Crystal record: Sc3Al2BN6 (P3m1)

Sc3Al2BN6 was built from In3Al2BN6 (P3m1; itself made from AlN by substitution) by replacing In by Sc.

Structure relaxed by r2SCAN in the program VASP. Relaxed separately: PBE (VASP) and the machine-learned potential PET-OMAD-S.

Computing times, on virtual CPUs of a shared server
Method | k-points | Work | Runs | Total CPU time
r2SCAN (VASP) | 9×9×2 | 5 cells of 12 atoms, relaxed | 44 | 1.7 h
PBE (VASP) | 9×9×2 | 5 cells of 12 atoms, relaxed | 36 | 31 min
PET-OMAD-S | n/a | 5 cells of 12 atoms, relaxed, some with phonons and elastic constants | 240 | 1.9 min
This crystal was computed as one of a series. A total includes any relaxation, mostly from another method's geometry, and further runs for band edges, spin states, other properties or references, whose cells and meshes can differ.

A machine-learned potential finds that this structure, once disturbed, distorts and gains at least 136 meV per atom.

The crystal is trigonal, P3m1 (No. 156), with a = 3.250 Å, c = 15.461 Å. Its sites are B 1b (1/3, 2/3, 0.8428); N 1b (1/3, 2/3, 0.2760), 1a (0, 0, 0.1186), 1b (1/3, 2/3, 0.6514), 1a (0, 0, 0.4619), 1b (1/3, 2/3, 0.9364), 1a (0, 0, 0.8110); Al 1b (1/3, 2/3, 0.1554), 1a (0, 0, 0.6882); Sc 1a (0, 0, 0.3251), 1b (1/3, 2/3, 0.5131), 1a (0, 0, 0.9802). Sc has 4 N at 1.99 to 2.14 Å; Al has 4 N at 1.86 to 1.96 Å; B has 4 N at 1.45 to 1.94 Å.

At 0 K, PET-OMAD-S finds it unstable, with imaginary vibration at the zone centre (down to 152i cm⁻¹).

Property | Method and value
Band gap (eV) | r2SCAN gives 3.05, PBE gives 2.70
Formation energy (eV/atom) | r2SCAN gives −1.396, PBE gives −1.171, PET-OMAD-S gives −1.291
Volume per atom (Å³) | r2SCAN gives 11.78, PBE gives 11.94, PET-OMAD-S gives 11.61
Harmonic-mean electron mass (m_e) | r2SCAN gives 0.724
Harmonic-mean hole mass (m_e) | r2SCAN gives 1.82, PBE gives 1.80

In r2SCAN the gap is direct; the valence edge is mainly N p; the conduction edge is mainly Sc d.